Crystal record: Mg2Y (I41/amd)

The starting structure is a calculated one from the Alexandria database (agm003209631).

We optimised the atoms and lattice with plane-wave r2SCAN in our DFT code, keeping the symmetry. We then ran the hybrid HSE06 (our DFT code) on the result. For comparison we relaxed it with PBEsol (our DFT code) and the machine-learned potential SevenNet-0.

Computing times, on virtual CPUs of a shared AMD EPYC server
Method | k-points | One run
r2SCAN (our DFT code) | 6×6×6 | 70 s on 1 CPU
r2SCAN (VASP) | 6×6×6 | not given
PBEsol (our DFT code) | 6×6×6 | 41 s on 1 CPU
r2SCAN+D3(BJ)-ATM+SOC (our DFT code) | 6×6×6 | 2.3 min on 4 CPUs
mBEEF (VASP) | 6×6×6 | not given
HSE06 (our DFT code) | 6×6×6 | 53 s on 12 CPUs
SevenNet-0 | n/a | under 1 s on 1 CPU
One run is the wall time to compute the 12-atom cell from scratch, at fixed geometry with those k-points, plus any analysis of its bands, orbitals and charges, which differs between methods.

HSE06 tends to make a metal's bands too wide and its moments too large, so a GGA is often nearer to measurement. The density of states is a broadened average over interpolated bands, and can be 20% or more from the value at the Fermi level itself.

The crystal is tetragonal (I41/amd). Its primitive cell in fractional coordinates:
a, b, c = 4.759, 4.759, 14.33 Å; α, β, γ = 80.44°, 80.44°, 90°
Mg 0.7515 0.7515 0.497
Mg 0.4985 0.9985 0.003
Mg 0.0015 0.5015 0.997
Mg 0.2485 0.2485 0.503
Mg 0.4184 0.4184 0.1632
Mg 0.8316 0.3316 0.3368
Mg 0.6684 0.1684 0.6632
Mg 0.5816 0.5816 0.8368
Y 0.9186 0.9186 0.1628
Y 0.3314 0.8314 0.3372
Y 0.1686 0.6686 0.6628
Y 0.0814 0.0814 0.8372

Formation energy (eV/atom): r2SCAN gives −0.053, PBEsol gives −0.044, SevenNet-0 gives −0.044
Volume per atom (Å³): r2SCAN gives 26.29, PBEsol gives 25.59, SevenNet-0 gives 26.30
Bulk modulus (GPa): PBEsol gives 40, SevenNet-0 gives 38
Density of states within 0.4 eV of E_F (states/eV per atom): r2SCAN gives 0.87, HSE06 gives 0.72, PBEsol gives 1.00
Shear modulus (GPa): PBEsol gives 17, SevenNet-0 gives 9
Highest phonon at Γ (cm⁻¹): PBEsol gives 220, SevenNet-0 gives 176

It has no band gap in r2SCAN, and the states at the Fermi level are mainly Y d. It has none in HSE06 either.

At 0 K, PBEsol finds no imaginary vibration at the zone centre.